Ag3Zn3CdSn (Pmm2)

Ag3Zn3CdSn was built from Ag3Zn3InSn (Pm; itself made from Ag3In by substitution) by replacing In by Cd.

Structure relaxed by PBEsol in a DFT program. Relaxed separately: the machine-learned potential SevenNet-0.

Computing times, on virtual CPUs of a shared Intel Xeon (Granite Rapids) server
Method | k-points | One run
PBEsol | 11×4×7 | 3.6 min on 1 CPU
r2SCAN | 11×4×7 | 2.8 min on 1 CPU
SevenNet-0 | n/a | under 1 s on 1 CPU
One run is the wall time to compute the 8-atom cell from scratch, at fixed geometry with those k-points, plus any analysis of its bands, orbitals and charges, which differs between methods.

The density of states is a broadened average over interpolated bands, and can be 20% or more from the value at the Fermi level itself.

Orthorhombic, Pmm2 (No. 25), with a = 3.188 Å, b = 8.363 Å, c = 5.395 Å
Zn 2g (0, 0.298, 0.760), 1d (1/2, 1/2, 0.022)
Ag 2g (0, 0.274, 0.256), 1d (1/2, 1/2, 0.517)
Cd 1a (0, 0, 0.957)
Sn 1c (1/2, 0, 0.472)

Method | Formation energy (eV/atom) | Volume per atom (Å³) | Bulk modulus (GPa) | Density of states at E_F (states/eV per atom)
PBEsol | 0.031 | 17.98 | n/a | 0.28
SevenNet-0 | −0.014 | 19.13 | 63 | n/a

It has no band gap in PBEsol. With 15×6×9 k-points in place of 11×4×7, PBEsol gives a density of states at E_F of 0.32 states/eV per atom.

At 0 K, SevenNet-0 finds a vibration that is very soft or unstable. In PBEsol it is unstable against its elements.